Relaxed structures: CdPbS2

In CdPbS2 at 4 GPa, every S atom was replaced by Se or Te. Each began in the structure of CdPbS2, and the atoms and the lattice relaxed at 4 GPa within its symmetry.

CdPbSe2 (P4/mmm), at 4 GPa, relaxed in PBE (VASP):
{"group": "P4/mmm", "cell": {"a": 4.15, "c": 5.851}, "sites": [["Cd", "1d", 0.5, 0.5, 0.5], ["Pb", "1a", 0, 0, 0], ["Se", "1b", 0, 0, 0.5], ["Se", "1c", 0.5, 0.5, 0]]}

CdPbTe2 (P4/mmm), at 4 GPa, relaxed in PBE (VASP):
{"group": "P4/mmm", "cell": {"a": 4.381, "c": 6.181}, "sites": [["Cd", "1d", 0.5, 0.5, 0.5], ["Pb", "1a", 0, 0, 0], ["Te", "1b", 0, 0, 0.5], ["Te", "1c", 0.5, 0.5, 0]]}
